Hexagonal Zr3Ru3VSi2 from first principles

This crystal was derived from ZrRuSi (P-62m) by replacing 33.3% of the Si by V in an ordered pattern.

PBE: plane-wave DFT, gave the structure
PET-MAD-S 1.6: machine-learned potential, relaxed for itself
r2SCAN: meta-GGA DFT, relaxed for itself

Computing times, on virtual CPUs of a shared Intel Xeon (Granite Rapids) server
Method | k-points | One run
PBE | 6×6×9 | 94 s on 1 CPU
r2SCAN | 6×6×9 | 79 s on 1 CPU
PET-MAD-S 1.6 | n/a | under 1 s on 1 CPU
One run is the wall time to compute the 9-atom cell from scratch, at fixed geometry with those k-points, plus any analysis of its bands, orbitals and charges, which differs between methods.

The density of states is a broadened average over interpolated bands, and can be 20% or more from the value at the Fermi level itself.

The crystal is hexagonal (P-62m). Its primitive cell in extended XYZ format, in Å:
9
Lattice="3.3106 -5.7342 0 3.3106 5.7342 0 0 0 3.8673" pbc="T T T"
V 0 0 1.934
Si 3.311 -1.911 0
Si 3.311 1.911 0
Zr 2.883 0 1.934
Zr 1.869 -3.237 1.934
Zr 1.869 3.237 1.934
Ru 0.813 1.408 0
Ru 0.813 -1.408 0
Ru 4.995 0 0

Formation energy (eV/atom): PBE gives −0.720, PET-MAD-S 1.6 gives −0.768, r2SCAN gives −0.771
Volume per atom (Å³): PBE gives 16.31, PET-MAD-S 1.6 gives 16.23, r2SCAN gives 16.14
Bulk modulus (GPa): PET-MAD-S 1.6 gives 175
Density of states within 0.4 eV of E_F (states/eV per atom): PBE gives 0.63, r2SCAN gives 0.56

It has no band gap in PBE, and the states at the Fermi level are mainly Zr d, Ru d and V d.

At 0 K, PET-MAD-S 1.6 finds it unstable, with imaginary vibration in a supercell of 72 atoms (down to 84i cm⁻¹).